Hexagonal Na3Ba3Bi2P from first principles

Na3Ba3Bi2P was derived from NaBaP (P-62m) by replacing 66.7% of the P by Bi in an ordered pattern.

We optimised the atoms and lattice with plane-wave PBEsol in our DFT code, keeping the symmetry. We then ran the hybrid HSE03 (VASP) on the result. For comparison we relaxed it with the machine-learned potential SevenNet-l3i5.

Computing times, on virtual CPUs of a shared Intel Xeon (Granite Rapids) server
Method | k-points | One run
PBEsol (our DFT code) | 4×4×6 | 38 s on 1 CPU
HSE03 (VASP) | 2×2×3 | not given
SevenNet-l3i5 | n/a | under 1 s on 1 CPU
One run is the wall time to compute the 9-atom cell from scratch, at fixed geometry with those k-points, plus any analysis of its bands, orbitals and charges, which differs between methods.

Spin-orbit coupling is left out of the properties listed below, though the crystal holds Bi. The formation energy's elemental references include orthorhombic P.

The crystal is hexagonal (P-6). Its primitive cell in POSCAR format:
Na3Ba3Bi2P
1.0
8.3115 0 0
-4.1557 7.198 0
0 0 4.924
Na P Bi Ba
3 1 2 3
Direct
0.2556 0.0148 0
0.7592 0.7444 0
0.9852 0.2408 0
0.6667 0.3333 0
0 0 0.5
0.3333 0.6667 0
0.9837 0.5652 0.5
0.5815 0.0163 0.5
0.4348 0.4185 0.5

At 0 K, PBEsol finds no imaginary vibration at the zone centre. Its PBEsol energy of mixing from NaBaP and NaBaBi in the P-62m structure is +18 meV/atom.

Property | PBEsol | HSE03 | SevenNet-l3i5
Band gap (eV) | 0.52 | 0.96 | n/a
Formation energy (eV/atom) | −0.785 | n/a | −0.772
Volume per atom (Å³) | 32.73 | n/a | 34.67
Bulk modulus (GPa) | 29 | n/a | 29
Harmonic-mean electron mass (m_e) | 0.101 | n/a | n/a
Harmonic-mean hole mass (m_e) | 0.19 | n/a | n/a
Shear modulus (GPa) | 19 | n/a | 14
Debye temperature from elasticity (K) | 198 | n/a | 172

In PBEsol the gap is direct.